Crystal record: LiAsZr2O6 (P4/mmm)

LiAsZr2O6 was built from LiSbZr2O6 (Pmmm; itself made from PbTiO3 by substitution) by replacing Sb by As.

How was it computed?
We optimised the atoms and lattice with plane-wave PBE in ABINIT, keeping the symmetry. We then ran mBJ (VASP) on the result. For comparison we relaxed it with the machine-learned potential MACE-MPA-0 and AM05 (VASP).

Computing times, on virtual CPUs of a shared server
Method | k-points | One run
PBE (ABINIT) | 6×6×3 | 3.2 min on 8 CPUs
AM05 (VASP) | 6×6×3 | not given
mBJ (VASP) | 6×6×3 | not given
MACE-MPA-0 | n/a | under 1 s on 1 CPU
One run is the wall time to compute the 10-atom cell from scratch, at fixed geometry with those k-points, plus any analysis of its bands, orbitals and charges, which differs between methods.

A machine-learned potential finds that this structure, once disturbed, distorts and gains at least 490 meV per atom.

Where are the atoms?
The crystal is tetragonal (P4/mmm). Its primitive cell in fractional coordinates:
a, b, c = 4.091, 4.091, 8.251 Å; α, β, γ = 90°, 90°, 90°
Li 0 0 0
O 0.5 0.5 0
O 0.5 0 0.2884
O 0 0.5 0.2884
O 0.5 0.5 0.5
O 0.5 0 0.7116
O 0 0.5 0.7116
Zr 0.5 0.5 0.2522
Zr 0.5 0.5 0.7478
As 0 0 0.5

What does the calculation predict?
Band gap (eV): mBJ gives 1.18, AM05 gives 0.48
Formation energy (eV/atom): PBE gives −2.037, MACE-MPA-0 gives −2.170
Volume per atom (Å³): PBE gives 13.81, MACE-MPA-0 gives 14.12, AM05 gives 13.39
Harmonic-mean electron mass (m_e): mBJ gives 0.651, AM05 gives 0.423
Highest TO phonon at Γ (cm⁻¹): MACE-MPA-0 gives 775

What is known of its stability?
At 0 K, PBE in the program VASP finds it unstable, with imaginary vibration at the zone centre (down to 291i cm⁻¹).